TaTiGe (Fmmm)

This crystal was modelled from TaNbGe (Fmmm) by replacing Nb by Ti.

Method
Structure relaxed by r2SCAN in a DFT program. Relaxed separately: the hybrid HSE06.

Computing times, on virtual CPUs of a shared AMD EPYC server
Method | k-points | One run
r2SCAN | 10×10×10 | 70 s on 1 CPU
r2SCAN+SOC | 10×10×10 | 1.8 min on 2 CPUs
HSE06 | 8×8×8 | 45 s on 6 CPUs
One run is the wall time to compute the 6-atom cell from scratch, at fixed geometry with those k-points, plus any analysis of its bands, orbitals and charges, which differs between methods.

The plasma energy is the unscreened one, from the bands' slopes on the Fermi surface, which was sampled on a fine grid of its own, and not on the k-mesh. It is not the plasmon's energy, which is shifted by transitions between bands. Among metals that have been measured, Drude fits to optical data mostly come within 10% of such values for simple and noble metals. They are up to about 40% lower for transition metals and their compounds, and lower still for strongly correlated ones. The mean over directions is a root mean square. Spin-orbit coupling can matter with Ta: in tests on metals with 5d elements, it lowered the plasma energy by 5% typically and 17% at most. The resistivity is only the part that phonons cause in a perfect, ordered crystal, by the Boltzmann equation with harmonic phonons and no thermal expansion. In tests, half of 74 compounds measured 1.1 to 2 times r2SCAN's value, or 1.2 to 2.1 times PBEsol's, in part from their defects. A quarter measured more, carbides often several times as much, and a few about a third less than was computed. Spin-orbit coupling is left out, and can matter with Ta: in tests with Ta, W, Re, Ir and Pt, leaving it out put the resistivity 4 to 36% low. The mean over directions is the inverse of the mean conductivity, and is near a polycrystal's value. HSE06 tends to make a metal's bands too wide and its moments too large, so a GGA is often nearer to measurement.

Structure
The crystal is orthorhombic (Fmmm). Its primitive cell in JSON:
{"lattice_angstrom": [[0.0, 4.3657, 4.3927], [2.573, 0.0, 4.3927], [2.573, 4.3657, 0.0]], "species": ["Ge", "Ge", "Ti", "Ti", "Ta", "Ta"], "fractional": [[0.25, 0.25, 0.25], [0.75, 0.75, 0.75], [0.3419, 0.6581, 0.3419], [0.6581, 0.3419, 0.6581], [0.1545, 0.1545, 0.8455], [0.8455, 0.8455, 0.1545]]}

Properties
Method | Formation energy (eV/atom) | Volume per atom (Å³) | Resistivity from phonons at 300 K (mean over directions), in μΩ cm | Drude plasma energy (mean over directions), in eV
r2SCAN | −0.512 | 16.45 | 33.7 | 3.73
HSE06 | −0.552 | 16.36 | n/a | n/a

It has no band gap in r2SCAN, and the states at the Fermi level are mainly Ti d and Ta d. It has none in HSE06 either.

Stability
At 0 K, r2SCAN finds no imaginary vibration in a supercell of 48 atoms.